Relaxed structures: WO3

In WO3, every O atom was replaced by S or Se. Each began in the structure of WO3, and the atoms and the lattice relaxed within its symmetry.

WO3 (Pm-3m), relaxed in LDA (GPAW):
{"group": "Pm-3m", "cell": {"a": 3.764}, "sites": [["O", "3d", 0, 0, 0.5], ["W", "1a", 0, 0, 0]]}

WO3 (Pm-3m), relaxed in rSCAN (VASP):
{"group": "Pm-3m", "cell": {"a": 3.798}, "sites": [["O", "3d", 0, 0, 0.5], ["W", "1a", 0, 0, 0]]}

WSe3 (Pm-3m), unstable to distortion according to a learned potential, relaxed in r2SCAN (VASP):
{"group": "Pm-3m", "cell": {"a": 4.913}, "sites": [["Se", "3d", 0, 0, 0.5], ["W", "1a", 0, 0, 0]]}

WSe3 (Pm-3m), unstable to distortion according to a learned potential, relaxed in rSCAN (VASP):
{"group": "Pm-3m", "cell": {"a": 4.904}, "sites": [["Se", "3d", 0, 0, 0.5], ["W", "1a", 0, 0, 0]]}
